Relaxed structures: V4W4Sn

Hydrostatic pressure was applied to V4W4Sn. The atoms and the lattice relaxed at each pressure.

V4W4Sn (Imm2), at 2 GPa, relaxed in r2SCAN (VASP):
{"group": "Imm2", "cell": {"a": 3.136, "b": 9.301, "c": 9.369}, "sites": [["Sn", "2a", 0, 0, 0.9898], ["V", "2a", 0, 0, 0.3384], ["V", "2a", 0, 0, 0.6636], ["V", "4d", 0, 0.3226, 0.3251], ["W", "4d", 0, 0.3271, 0.6774], ["W", "4d", 0, 0.3361, 0.0015]]}

V4W4Sn (Imm2), at 2 GPa, relaxed in PBEsol (GPAW):
{"group": "Imm2", "cell": {"a": 3.113, "b": 9.244, "c": 9.318}, "sites": [["Sn", "2a", 0, 0, 0.0107], ["V", "2a", 0, 0, 0.3357], ["V", "2a", 0, 0, 0.6611], ["V", "4d", 0, 0.3231, 0.6748], ["W", "4d", 0, 0.3279, 0.3231], ["W", "4d", 0, 0.3359, 0.9984]]}

V4W4Sn (Imm2), at 4 GPa, relaxed in r2SCAN (VASP):
{"group": "Imm2", "cell": {"a": 3.128, "b": 9.27, "c": 9.345}, "sites": [["Sn", "2a", 0, 0, 0.0104], ["V", "2a", 0, 0, 0.336], ["V", "2a", 0, 0, 0.6615], ["V", "4d", 0, 0.323, 0.6749], ["W", "4d", 0, 0.3275, 0.3227], ["W", "4d", 0, 0.336, 0.9985]]}

V4W4Sn (Imm2), at 4 GPa, relaxed in PBEsol (GPAW):
{"group": "Imm2", "cell": {"a": 3.105, "b": 9.215, "c": 9.295}, "sites": [["Sn", "2a", 0, 0, 0.0109], ["V", "2a", 0, 0, 0.3354], ["V", "2a", 0, 0, 0.661], ["V", "4d", 0, 0.3234, 0.6748], ["W", "4d", 0, 0.3282, 0.3231], ["W", "4d", 0, 0.3358, 0.9984]]}

V4W4Sn (Imm2), at 8 GPa, relaxed in r2SCAN (VASP):
{"group": "Imm2", "cell": {"a": 3.111, "b": 9.215, "c": 9.3}, "sites": [["Sn", "2a", 0, 0, 0.0108], ["V", "2a", 0, 0, 0.3352], ["V", "2a", 0, 0, 0.6614], ["V", "4d", 0, 0.3237, 0.675], ["W", "4d", 0, 0.3281, 0.3228], ["W", "4d", 0, 0.3358, 0.9986]]}

V4W4Sn (Imm2), at 8 GPa, relaxed in PBEsol (GPAW):
{"group": "Imm2", "cell": {"a": 3.089, "b": 9.161, "c": 9.25}, "sites": [["Sn", "2a", 0, 0, 0.0113], ["V", "2a", 0, 0, 0.3348], ["V", "2a", 0, 0, 0.6609], ["V", "4d", 0, 0.324, 0.6749], ["W", "4d", 0, 0.3288, 0.3232], ["W", "4d", 0, 0.3356, 0.9985]]}
